Relaxed structures: Ba2PbO4

Films of Ba2PbO4 with (001) faces were cut to different thicknesses. Each has the bulk's composition, and bare surfaces. The in-plane lattice was held at the bulk's, and all atoms relaxed.

Ba2PbO4 (I4/mmm), relaxed in PBE (VASP):
{"group": "I4/mmm", "cell": {"a": 4.392, "c": 13.425}, "sites": [["Ba", "4e", 0, 0, 0.356], ["O", "4c", 0, 0.5, 0], ["O", "4e", 0, 0, 0.1629], ["Pb", "2a", 0, 0, 0]]}

The (001) surface of Ba2PbO4 (I4/mmm), 6.7 Å film, relaxed in PBE (VASP):
7
Lattice="4.3919 0 0 0 4.3919 0 0 0 17.3725" pbc="T T F"
O 2.196 2.196 6.527
Ba 0 0 6.773
O 2.196 0 8.686
O 0 2.196 8.686
Pb 2.196 2.196 8.686
Ba 0 0 10.6
O 2.196 2.196 10.845

The (001) surface of Ba2PbO4 (I4/mmm), 13.4 Å film, relaxed in PBE (VASP):
14
Lattice="4.3919 0 0 0 4.3919 0 0 0 24.085" pbc="T T F"
O 2.196 2.196 6.52
Ba 0 0 6.783
O 2.196 0 8.67
O 0 2.196 8.67
Pb 2.196 2.196 8.674
Ba 0 0 10.63
O 2.196 2.196 10.869
O 0 0 13.216
Ba 2.196 2.196 13.455
Pb 0 0 15.411
O 2.196 0 15.415
O 0 2.196 15.415
Ba 2.196 2.196 17.302
O 0 0 17.565

The (001) surface of Ba2PbO4 (I4/mmm), 20.1 Å film, relaxed in PBE (VASP):
21
Lattice="4.3919 0 0 0 4.3919 0 0 0 30.7974" pbc="T T F"
O 2.196 2.196 6.515
Ba 0 0 6.778
O 2.196 0 8.664
O 0 2.196 8.664
Pb 2.196 2.196 8.669
Ba 0 0 10.623
O 2.196 2.196 10.865
O 0 0 13.211
Ba 2.196 2.196 13.462
Pb 0 0 15.399
O 2.196 0 15.399
O 0 2.196 15.399
Ba 2.196 2.196 17.335
O 0 0 17.586
O 2.196 2.196 19.932
Ba 0 0 20.174
O 2.196 0 22.134
O 0 2.196 22.134
Pb 2.196 2.196 22.128
Ba 0 0 24.02
O 2.196 2.196 24.282
